Computed properties of TaZr3Co4 (Pmmm)

TaZr3Co4 was derived from HfZr3Co4 (Pmmm) by replacing Hf by Ta.

Structure relaxed by PBEsol in the program VASP. Also run on that structure: SCAN (VASP). Relaxed separately: the machine-learned potential MACE-MPA-0.

Computing times, on virtual CPUs of a shared Intel Xeon server
Method | k-points | One run
PBEsol (VASP) | 12×9×5 | not given
SCAN (VASP) | 12×9×5 | not given
MACE-MPA-0 | n/a | under 1 s on 1 CPU
PBEsol+DMFT (w2dynamics) | 12×8×4 | 7.1 min on 16 CPUs
One run is the wall time to compute the 8-atom cell from scratch, at fixed geometry with those k-points, plus any analysis of its bands, orbitals and charges, which differs between methods. DMFT's k-points and times are for primitive cells, which can have fewer atoms, and one run covers its bands and all the iterations of its loop.

The anisotropy is the energy with the spins across an axis, as a mean over such directions, less that with them along it. Here that axis is the orthorhombic axis of 9.04 Å. It is the spin-orbit part alone, with no dipolar or shape energy, for a perfectly ordered crystal at 0 K, from the magnetic force theorem on a finer k-mesh than the one listed (in the first method, 21×15×7). In tests on 17 metals, PBEsol gave the measured sign for 16, but came within a factor of two for only 10. The spins were started parallel, and another order may lie lower.

Formation energy (eV/atom): PBEsol gives −0.256, MACE-MPA-0 gives −0.225
Spin moment per atom (μB): PBEsol gives 0.09, SCAN gives 0.61
Volume per atom (Å³): PBEsol gives 15.09, MACE-MPA-0 gives 15.77
Magnetocrystalline anisotropy (positive for an easy axis), in meV/atom: PBEsol gives 0.015
Magnetocrystalline anisotropy per volume (positive for an easy axis), in MJ/m³: PBEsol gives 0.16

It has no band gap in PBEsol, and the states at the Fermi level are mainly Co d and Zr d. Dynamical mean-field theory (PBEsol+DMFT in w2dynamics; U = 7.3 eV and J = 0.88 eV on Co d) describes the paramagnet at 600 K. Such results depend on U and J. The paramagnet is a Fermi liquid. It has a mass enhancement of 1.6 and no large unscreened d moment.

At 0 K, MACE-MPA-0 finds it unstable, with imaginary vibration at the zone centre (down to 52i cm⁻¹).

The crystal is orthorhombic, Pmmm (No. 47), with a = 3.064 Å, b = 4.357 Å, c = 9.041 Å. Its sites are Co 1f (1/2, 1/2, 0), 1h (1/2, 1/2, 1/2), 2s (1/2, 0, 0.220); Zr 1c (0, 0, 1/2), 2r (0, 1/2, 0.250); Ta 1a (0, 0, 0).